Relaxed structures: HfTi3O8

A uniaxial stress strained HfTi3O8 along [010]. Positive strain is tensile. Indices refer to the conventional cell of the ordered crystal (Cmmm). On the tetragonal axes of the simpler crystal in which Ti and Hf aren't told apart, [010] is of the type <110>. The atoms and the rest of the lattice relaxed, so that the only stress is the imposed one.

HfTi3O8 (Cmmm), -1.5% uniaxial strain along [010], relaxed in PBEsol (VASP):
{"group": "Cmmm", "cell": {"a": 6.496, "b": 6.542, "c": 6.056}, "sites": [["Hf", "2d", 0, 0, 0.5], ["O", "4g", 0.1953, 0.5, 0], ["O", "4h", 0.1869, 0.5, 0.5], ["O", "8n", 0, 0.2, 0.2375], ["Ti", "2a", 0, 0, 0], ["Ti", "4l", 0, 0.5, 0.245]]}

HfTi3O8 (Cmmm), -0.75% uniaxial strain along [010], relaxed in PBEsol (VASP):
{"group": "Cmmm", "cell": {"a": 6.545, "b": 6.547, "c": 6.04}, "sites": [["Hf", "2d", 0, 0, 0.5], ["O", "4g", 0.195, 0.5, 0], ["O", "4h", 0.1872, 0.5, 0.5], ["O", "8n", 0, 0.1999, 0.2373], ["Ti", "2a", 0, 0, 0], ["Ti", "4l", 0, 0.5, 0.245]]}

HfTi3O8 (Cmmm), +0.75% uniaxial strain along [010], relaxed in PBEsol (VASP):
{"group": "Cmmm", "cell": {"a": 6.556, "b": 6.644, "c": 6.011}, "sites": [["Hf", "2d", 0, 0, 0.5], ["O", "4i", 0, 0.3057, 0], ["O", "4j", 0, 0.3122, 0.5], ["O", "8o", 0.1995, 0, 0.237], ["Ti", "2a", 0, 0, 0], ["Ti", "4l", 0, 0.5, 0.245]]}

HfTi3O8 (Cmmm), +1.5% uniaxial strain along [010], relaxed in PBEsol (VASP):
{"group": "Cmmm", "cell": {"a": 6.56, "b": 6.693, "c": 5.998}, "sites": [["Hf", "2d", 0, 0, 0.5], ["O", "4i", 0, 0.3062, 0], ["O", "4j", 0, 0.312, 0.5], ["O", "8o", 0.1994, 0, 0.2369], ["Ti", "2a", 0, 0, 0], ["Ti", "4l", 0, 0.5, 0.245]]}

HfTi3O8 (Cmmm), +1.5% uniaxial strain along [010], other dimensions held, relaxed in PBEsol (VASP):
{"group": "Cmmm", "cell": {"a": 6.55, "b": 6.693, "c": 6.027}, "sites": [["Hf", "2d", 0, 0, 0.5], ["O", "4i", 0, 0.3063, 0], ["O", "4j", 0, 0.3121, 0.5], ["O", "8o", 0.1991, 0, 0.2369], ["Ti", "2a", 0, 0, 0], ["Ti", "4l", 0, 0.5, 0.2449]]}
